Relaxed structures: Y4InSe3

One point defect at a time was put into Y4InSe3: In vacancy; H interstitial. The perfect cell has 32 atoms. Its lattice was held, and the atoms relaxed.

A neutral In vacancy in Y4InSe3 (I4/mmm), 32-atom cell, relaxed in r2SCAN:
{"group": "I4/mmm", "cell": {"a": 8.332, "c": 23.574}, "sites": [["In", "2b", 0, 0, 0.5], ["In", "4d", 0, 0.5, 0.25], ["Se", "4c", 0, 0.5, 0], ["Se", "4e", 0, 0, 0.2495], ["Se", "16m", 0.2478, 0.2478, 0.1237], ["Y", "4e", 0, 0, 0.1281], ["Y", "4e", 0, 0, 0.3734], ["Y", "8f", 0.25, 0.25, 0.25], ["Y", "8g", 0, 0.5, 0.1239], ["Y", "8h", 0.2485, 0.2485, 0]]}

A neutral In vacancy in Y4InSe3 (I4/mmm), 32-atom cell, relaxed in PBEsol:
{"group": "I4/mmm", "cell": {"a": 8.22, "c": 23.218}, "sites": [["In", "2b", 0, 0, 0.5], ["In", "4d", 0, 0.5, 0.25], ["Se", "4c", 0, 0.5, 0], ["Se", "4e", 0, 0, 0.2495], ["Se", "16m", 0.2482, 0.2482, 0.124], ["Y", "4e", 0, 0, 0.1288], ["Y", "4e", 0, 0, 0.3721], ["Y", "8f", 0.25, 0.25, 0.25], ["Y", "8g", 0, 0.5, 0.1223], ["Y", "8h", 0.2465, 0.2465, 0]]}

A neutral In vacancy in Y4InSe3 (I4/mmm), 32-atom cell, relaxed in r2SCAN+D3(BJ):
{"group": "I4/mmm", "cell": {"a": 8.286, "c": 23.442}, "sites": [["In", "2b", 0, 0, 0.5], ["In", "4d", 0, 0.5, 0.25], ["Se", "4c", 0, 0.5, 0], ["Se", "4e", 0, 0, 0.2492], ["Se", "16m", 0.248, 0.248, 0.1238], ["Y", "4e", 0, 0, 0.1274], ["Y", "4e", 0, 0, 0.3732], ["Y", "8f", 0.25, 0.25, 0.25], ["Y", "8g", 0, 0.5, 0.1237], ["Y", "8h", 0.2476, 0.2476, 0]]}

A neutral H interstitial in Y4InSe3 (I4/mmm), 32-atom cell, relaxed in r2SCAN:
33
Lattice="5.8914 -5.8914 0 -5.8914 -5.8914 0 0 5.8914 -11.7869" pbc="T T T"
In 0.088 -0.088 -11.693
Y -2.966 -2.925 -8.886
Se -0.018 -2.925 -8.867
Y 2.934 -2.934 -8.884
Se -2.967 0.017 -8.86
Se 2.925 0.018 -8.867
Se -0.017 2.967 -8.86
Y -0.014 -5.877 -8.821
Y -0.037 0.037 -8.759
Se -0.018 -5.873 -5.873
Y 2.923 -5.873 -5.911
In -2.964 -2.927 -5.912
Y -0.017 -2.927 -5.934
In 2.928 -2.928 -5.913
Y 5.873 -2.923 -5.911
Se -0.021 0.021 -5.876
Y 2.927 0.017 -5.934
Se -0.017 -8.808 -2.965
Se -2.998 -5.885 -2.997
Se 2.917 -5.875 -2.965
Se -0.006 -2.894 -2.997
Y -0.033 0.033 -2.974
Y -0.062 -5.829 -2.921
Y -2.954 -2.937 -2.936
Y 2.921 -2.921 -2.934
H -1.023 -4.868 -1.09
Y -0.036 -8.898 -0.031
Se 2.905 -8.797 -0.007
Y -2.894 -5.854 -0.04
Y 3.007 -5.856 -0.031
Y -0.038 -2.997 -0.04
Se 2.927 -2.927 -0.018
In 0.044 -0.044 -0.006

A neutral H interstitial in Y4InSe3 (I4/mmm), 32-atom cell, relaxed in PBEsol:
33
Lattice="5.8123 -5.8123 0 -5.8123 -5.8123 0 0 5.8123 -11.6089" pbc="T T T"
In 0.09 -0.09 -11.517
Y -2.923 -2.889 -8.789
Y 2.898 -2.898 -8.783
Se -0.014 -2.886 -8.735
Se -2.924 0.014 -8.726
Se 2.886 0.014 -8.735
Se -0.014 2.924 -8.726
Y -0.013 -5.799 -8.647
Y -0.032 0.032 -8.593
Se -0.018 -5.794 -5.787
Y 2.883 -5.793 -5.822
In -2.925 -2.887 -5.822
Y -0.018 -2.886 -5.843
In 2.887 -2.887 -5.82
Y 5.793 -2.883 -5.822
Se -0.021 0.021 -5.783
Y 2.886 0.018 -5.843
Se -2.958 -5.804 -2.95
Se -0.009 -2.855 -2.95
Y -0.035 0.035 -2.961
Se -0.018 -8.686 -2.922
Y -0.059 -5.753 -2.921
Se 2.874 -5.795 -2.922
Y -2.918 -2.894 -2.854
Y 2.881 -2.881 -2.85
H -1.024 -4.788 -1.083
Y -0.035 -8.783 -0.033
Se 2.866 -8.678 -0.008
Y -2.851 -5.776 -0.038
Y 2.97 -5.777 -0.033
Y -0.037 -2.961 -0.038
Se 2.886 -2.886 -0.016
In 0.049 -0.049 -0.001

A neutral H interstitial in Y4InSe3 (I4/mmm), 32-atom cell, relaxed in r2SCAN+D3(BJ):
33
Lattice="5.8588 -5.8588 0 -5.8588 -5.8588 0 0 5.8588 -11.721" pbc="T T T"
In 0.087 -0.087 -11.628
Y -0.015 -5.844 -8.765
Y -2.95 -2.909 -8.841
Se -0.017 -2.908 -8.818
Y 2.918 -2.918 -8.838
Se -2.95 0.016 -8.811
Se 2.908 0.017 -8.818
Se -0.016 2.95 -8.811
Y -0.036 0.036 -8.706
Y 2.907 -5.841 -5.879
In -2.948 -2.911 -5.878
Y -0.017 -2.911 -5.9
In 2.911 -2.911 -5.878
Y 5.841 -2.907 -5.879
Y 2.911 0.017 -5.9
Se -0.018 -5.841 -5.84
Se -0.02 0.02 -5.842
Se -2.981 -5.853 -2.98
Se -0.005 -2.878 -2.98
Y -0.033 0.033 -2.961
Se -0.016 -8.759 -2.949
Y -0.06 -5.799 -2.912
Se 2.9 -5.843 -2.949
Y -2.937 -2.922 -2.914
Y 2.906 -2.906 -2.912
H -1.021 -4.838 -1.086
Y -0.035 -8.849 -0.031
Se 2.889 -8.748 -0.006
Y -2.879 -5.822 -0.039
Y 2.99 -5.823 -0.031
Y -0.037 -2.98 -0.039
Se 2.91 -2.91 -0.017
In 0.043 -0.043 -0.005
